Computed properties of ZrSnS2Te2 (Cc)

ZrSnS2Te2 was derived from ZrSnS2Se2 (Cc; itself made from SnS2 by substitution) by replacing Se by Te.

The geometry is from PBEsol (GPAW, 550 eV cutoff) under symmetry constraints. Values from the machine-learned potential SevenNet-l3i5 follow a separate relaxation.

Computing times, on virtual CPUs of a shared Intel Xeon server
Method | k-points | One run
PBEsol (GPAW) | 4×4×5 | 4 min on 4 CPUs
rSCAN (VASP) | 4×4×5 | not given
HSE06 (VASP) | 3×3×3 | not given
SevenNet-l3i5 | n/a | under 1 s on 1 CPU
One run is the wall time to compute the 12-atom cell from scratch, at fixed geometry with those k-points, plus any analysis of its bands, orbitals and charges, which differs between methods.

The formation energy's elemental references include the S8 molecule.

The crystal is monoclinic (Cc). Its primitive cell in fractional coordinates:
a, b, c = 7.92, 7.92, 7.536 Å; α, β, γ = 119.6°, 119.6°, 91.69°
S 0.0943 0.6668 0.5228
S 0.6219 0.592 0.4693
S 0.1668 0.5943 0.0228
S 0.092 0.1219 0.9693
Te 0.6708 0.1002 0.0376
Te 0.6278 0.5734 0.9202
Te 0.6002 0.1708 0.5376
Te 0.0734 0.1278 0.4202
Zr 0.9474 0.4041 0.0698
Zr 0.9041 0.4474 0.5698
Sn 0.8318 0.8695 0.4803
Sn 0.3695 0.3318 0.9803

Zr has 3 S at 2.49 to 2.53 and 3 Te at 2.89 to 3.04 Å; Sn has 3 S at 2.61 to 2.66 and 3 Te at 3.03 to 3.10 Å.

Property | PBEsol | SevenNet-l3i5
Formation energy (eV/atom) | −0.721 | −0.721
Volume per atom (Å³) | 27.76 | 31.98
Bulk modulus (GPa) | n/a | 11

It has no band gap in PBEsol.

At 0 K, SevenNet-l3i5 finds no imaginary vibration at the zone centre.